Ag2LaSbTe3S (Pm)

This crystal was built from Na2LaSbTe4 (P2/m) by replacing 25% of the Te by S in an ordered pattern, then replacing Na by Ag.

We optimised the atoms and lattice with plane-wave r2SCAN in our DFT code, keeping the symmetry. For comparison we relaxed it with PBEsol (VASP), r2SCAN+D3(BJ)+SOC (our DFT code) and the machine-learned potential PET-OMat-S+D3(BJ).

Computing times, on virtual CPUs of a shared AMD EPYC server
Method | k-points | One run
r2SCAN (our DFT code) | 4×6×3 | 86 s on 1 CPU
r2SCAN (VASP) | 4×6×3 | not given
PBEsol (VASP) | 4×6×3 | not given
r2SCAN+D3(BJ)+SOC (our DFT code) | 4×6×3 | 95 s on 2 CPUs
mTASK (VASP) | 4×6×3 | not given
HSE06 (our DFT code) | 2×4×2 | 1.7 min on 1 CPU
PET-OMat-S+D3(BJ) | n/a | under 1 s on 1 CPU
One run is the wall time to compute the 8-atom cell from scratch, at fixed geometry with those k-points, plus any analysis of its bands, orbitals and charges, which differs between methods. Semilocal runs correct the energies, forces and stresses of HSE06 (our DFT code) for a coarse k-mesh, and a single run's time leaves them out.

A machine-learned potential finds that this structure, once disturbed, distorts and gains at least 32 meV per atom. The formation energy's elemental references include the S8 molecule.

The crystal is monoclinic (Pm). Its primitive cell in extended XYZ format, in Å:
8
Lattice="7.7705 0 -0.345 0 4.3032 0 -2.9184 0 7.0383" pbc="T T T"
Ag -2.48 0 6.644
Ag 1.019 2.152 6.581
Sb 2.49 0 3.224
S -0.244 0 5.301
Te 4.784 0 1.57
Te 1.004 2.152 1.665
Te 3.576 2.152 5.242
La -1.429 2.152 3.929

Sb has 5 Te at 2.83 to 3.14 Å.

Formation energy (eV/atom): r2SCAN gives −0.694, PBEsol gives −0.561, r2SCAN+D3(BJ)+SOC gives −0.692, PET-OMat-S+D3(BJ) gives −0.603
Volume per atom (Å³): r2SCAN gives 28.88, PBEsol gives 27.00, r2SCAN+D3(BJ)+SOC gives 27.95, PET-OMat-S+D3(BJ) gives 26.99
Bulk modulus (GPa): PET-OMat-S+D3(BJ) gives 48

It has no band gap in r2SCAN.

At 0 K, PET-OMat-S+D3(BJ) finds no imaginary vibration in a supercell of 16 atoms.